Crystal record: Ga2TeS2 (P1)

Ga2TeS2 was derived from Ga2S3 (Cc) by replacing 33.3% of the S by Te in an ordered pattern.

Method
The geometry is from PBE (our DFT code, 420 eV cutoff). Single-point runs followed with LDA (GPAW). Values from the machine-learned potential PET-OMAD-S follow a separate relaxation.

Computing times, on virtual CPUs of a shared Intel Xeon (Granite Rapids) server
Method | k-points | One run
PBE (our DFT code) | 4×4×4 | 2.6 min on 1 CPU
LDA (GPAW) | 4×4×4 | not given
PET-OMAD-S | n/a | under 1 s on 1 CPU
One run is the wall time to compute the 10-atom cell from scratch, at fixed geometry with those k-points, plus any analysis of its bands, orbitals and charges, which differs between methods.

Spin-orbit coupling is left out of the properties listed below, though the crystal holds Te. The formation energy's elemental references include the S8 molecule.

Structure
{"space_group": "P1 (No. 1)", "abc_angstrom": [6.729, 7.15, 7.3], "angles": [91.79, 115.66, 117.13], "sites": [["S", "1a", 0.33, 0.5995, 0.4921], ["S", "1a", 0.3125, 0.7186, 0.9966], ["Te", "1a", 0.6369, 0.2334, 0.4655], ["S", "1a", 0.678, 0.4535, 0.9844], ["Te", "1a", 0.0033, 0.0969, 0.0675], ["S", "1a", 0.9736, 0.8659, 0.5239], ["Ga", "1a", 0.5915, 0.844, 0.3676], ["Ga", "1a", 0.5803, 0.7257, 0.8666], ["Ga", "1a", 0.9203, 0.5644, 0.356], ["Ga", "1a", 0.9296, 0.3761, 0.8818]]}

Properties
Method | Band gap (eV) | Formation energy (eV/atom) | Volume per atom (Å³) | Bulk modulus (GPa)
PBE | 1.05 | −0.527 | 27.01 | 27
PET-OMAD-S | n/a | −0.519 | 25.27 | 27
LDA | 0.88 | n/a | n/a | n/a

In PBE the gap is indirect; the valence edge is mainly Te p and S p; the conduction edge is mainly Ga s and S p.

Stability
At 0 K, PBE finds no imaginary vibration at the zone centre. Its PBE energy of mixing from Ga2S3 and Ga2Te3 in the Cc structure is +29 meV/atom.